Relaxed structures: Ga2AlN3

One point defect at a time was put into Ga2AlN3: Ga vacancy; Al-on-Ga antisite; O interstitial. The perfect cell has 30 atoms. Its lattice was held, and the atoms relaxed.

A neutral Ga vacancy in Ga2AlN3 (Imm2), 30-atom cell, spin-polarized, relaxed in PBEsol (VASP):
29
Lattice="-2.2259 4.7281 4.7297 2.2259 4.7281 -4.7297 -4.4518 0 -6.3062" pbc="T T T"
Al -2.251 4.723 -7.891
N -3.361 1.548 -6.311
Ga -4.435 3.157 -6.294
N -3.289 4.721 -6.314
Ga -4.445 6.283 -6.309
N -3.471 7.91 -6.151
Ga -2.225 1.585 -4.744
N -1.132 3.185 -4.74
Al -2.229 4.715 -4.749
N -1.136 6.267 -4.734
Ga -2.205 7.885 -4.729
N -3.251 1.392 -3.158
Ga 0 3.16 -3.162
N 1.153 4.729 -3.154
N -3.182 4.877 -3.157
Ga -4.461 6.282 -3.159
Ga -0.005 6.288 -3.137
N -3.361 7.914 -3.146
Ga -2.226 1.59 -1.571
N -1.129 3.186 -1.578
Al -2.229 4.715 -1.563
N -1.136 6.267 -1.567
Ga -2.214 7.888 -1.58
Al -0.007 0.022 -0.005
N -3.286 4.728 0
N -1.249 3.182 1.432
Al -2.242 4.748 1.593
N -1.148 6.274 1.58
N -3.286 4.733 3.163

A neutral Al-on-Ga antisite in Ga2AlN3 (Imm2), 30-atom cell, relaxed in PBEsol (VASP):
30
Lattice="-2.2259 4.7281 4.7297 2.2259 4.7281 -4.7297 -4.4518 0 -6.3062" pbc="T T T"
Al -2.228 4.735 -7.883
N -3.363 1.541 -6.305
Ga -4.449 3.16 -6.295
N -3.283 4.73 -6.305
Ga -4.445 6.303 -6.315
N -3.339 7.916 -6.348
Ga -2.231 1.572 -4.721
N -1.137 3.186 -4.728
Al -2.234 4.725 -4.721
N -1.14 6.269 -4.723
Ga -2.228 7.888 -4.74
N -3.393 1.578 -3.151
Al -4.45 3.159 -3.153
N -3.312 4.687 -3.151
N 1.17 4.726 -3.157
Ga -4.45 6.288 -3.154
Ga 0.01 6.302 -3.151
N -3.367 7.913 -3.16
Ga 0.003 3.159 -3.15
Ga -2.234 1.572 -1.579
N -1.138 3.186 -1.568
Al -2.237 4.725 -1.579
N -1.143 6.267 -1.581
Ga -2.227 7.887 -1.58
N -3.287 4.729 0.005
N -1.112 3.188 1.616
Al -2.222 4.724 1.578
N -1.133 6.271 1.571
N -3.291 4.732 3.149
Al -2.225 4.723 4.723

A neutral O interstitial in Ga2AlN3 (Imm2), 30-atom cell, relaxed in PBEsol (VASP):
31
Lattice="-2.2259 4.7281 4.7297 2.2259 4.7281 -4.7297 -4.4518 0 -6.3062" pbc="T T T"
Al -2.251 4.744 -10.969
Al -2.24 4.744 -7.854
N -3.446 1.591 -6.318
N -3.304 4.744 -6.3
N -3.446 7.897 -6.318
Ga -2.355 1.68 -4.738
N -1.132 3.187 -4.713
Al -2.221 4.744 -4.744
N -1.132 6.301 -4.713
Ga -2.355 7.808 -4.738
N -3.271 4.744 -3.201
N -3.352 1.539 -3.096
Ga -4.4 3.156 -3.058
Ga 0.011 3.154 -3.126
N 1.15 4.744 -3.113
Ga -4.4 6.332 -3.058
Ga 0.011 6.334 -3.126
N -3.352 7.949 -3.096
Ga -2.205 1.588 -1.552
N -1.149 3.196 -1.593
Al -2.226 4.744 -1.627
N -1.149 6.292 -1.593
Ga -2.205 7.9 -1.552
N -1.058 0.016 -1.515
N -3.733 4.744 -0.408
Ga -0.054 3.205 0.009
Ga -0.054 6.283 0.009
O -2.428 4.744 0.231
N -1.044 3.147 1.685
N -1.044 6.341 1.685
Al -1.983 4.744 1.895
